Relaxed structures: Nb2AlC

The amount of Ga in Nb2AlC was varied, by putting it in place of one Al atom in cells of 32 and 16 atoms. In each cell the atoms and the lattice relaxed.

Ga substituting for Al in Nb2AlC (P63/mmc), 12.5% Ga, relaxed in PBE (GPAW):
{"group": "P-6m2", "cell": {"a": 6.231, "c": 13.895}, "sites": [["Al", "1e", "2/3", "1/3", 0], ["Al", "3j", 0.1668, 0.3336, 0], ["Al", "3k", 0.5001, 0.0002, 0.5], ["C", "2h", "1/3", "2/3", 0.2506], ["C", "6n", 0.333, 0.1665, 0.2504], ["Ga", "1b", 0, 0, 0.5], ["Nb", "2g", 0, 0, 0.1613], ["Nb", "2i", "2/3", "1/3", 0.3391], ["Nb", "6n", 0.0001, 0.5001, 0.1615], ["Nb", "6n", 0.1665, 0.3331, 0.3394]]}

Ga substituting for Al in Nb2AlC (P63/mmc), 25% Ga, relaxed in PBE (GPAW):
16
Lattice="3.1213 0 0 -1.5607 2.7032 0 0 0 27.7035" pbc="T T T"
C 0 0 0.013
Nb 0 1.802 1.244
Al 1.561 0.901 3.487
Nb 0 1.802 5.735
C 0 0 6.962
Nb 1.561 0.901 8.189
Ga 0 1.802 10.389
Nb 1.561 0.901 12.589
C 0 0 13.815
Nb 0 1.802 15.043
Al 1.561 0.901 17.29
Nb 0 1.802 19.534
C 0 0 20.765
Nb 1.561 0.901 21.995
Al 0 1.802 24.241
Nb 1.561 0.901 26.486
